Relaxed structures: NbPBr

One point defect at a time was put into strained NbPBr: Nb vacancy (next to 6 P); P-on-Nb antisite (next to 6 P); Nb vacancy (next to 6 Br). The perfect cell has 24 atoms. Its lattice was held, and the atoms relaxed.

NbPBr (P-6m2), under -0.75% of biaxial strain in the (0001) plane, relaxed in PBE+D3(BJ) (VASP):
{"group": "P-6m2", "cell": {"a": 3.238, "c": 12.622}, "sites": [["Br", "2g", 0, 0, 0.3515], ["Nb", "1a", 0, 0, 0], ["Nb", "1d", "1/3", "2/3", 0.5], ["P", "2h", "1/3", "2/3", 0.1331]]}

A neutral Nb vacancy (next to 6 P) in NbPBr (P-6m2), under -0.75% of biaxial strain in the (0001) plane, 24-atom cell, relaxed in PBE+D3(BJ) (VASP):
{"group": "P-6m2", "cell": {"a": 6.475, "c": 12.622}, "sites": [["Br", "2i", "2/3", "1/3", 0.3637], ["Br", "6n", 0.1672, 0.3344, 0.3467], ["Nb", "1d", "1/3", "2/3", 0.5], ["Nb", "3j", 0.1643, 0.3285, 0], ["Nb", "3k", 0.3066, 0.1533, 0.5], ["P", "2h", "1/3", "2/3", 0.1233], ["P", "6n", 0.4294, 0.2147, 0.1146]]}

A neutral P-on-Nb antisite (next to 6 P) in NbPBr (P-6m2), under -0.75% of biaxial strain in the (0001) plane, 24-atom cell, relaxed in PBE+D3(BJ) (VASP):
{"group": "P-6m2", "cell": {"a": 6.475, "c": 12.622}, "sites": [["Br", "2g", 0, 0, 0.3406], ["Br", "6n", 0.5001, 0.0002, 0.3583], ["Nb", "1f", "2/3", "1/3", 0.5], ["Nb", "3j", 0.0109, 0.5054, 0], ["Nb", "3k", 0.153, 0.3059, 0.5], ["P", "1a", 0, 0, 0], ["P", "2i", "2/3", "1/3", 0.1293], ["P", "6n", 0.2109, 0.4218, 0.1503]]}

A neutral Nb vacancy (next to 6 Br) in NbPBr (P-6m2), under -0.75% of biaxial strain in the (0001) plane, 24-atom cell, relaxed in PBE+D3(BJ) (VASP):
{"group": "P-6m2", "cell": {"a": 6.475, "c": 12.622}, "sites": [["Br", "2h", "1/3", "2/3", 0.3547], ["Br", "6n", 0.3264, 0.1632, 0.3626], ["Nb", "1c", "1/3", "2/3", 0], ["Nb", "3j", 0.3342, 0.1671, 0], ["Nb", "3k", 0.0037, 0.5018, 0.5], ["P", "2g", 0, 0, 0.1315], ["P", "6n", 0.0009, 0.5005, 0.1342]]}
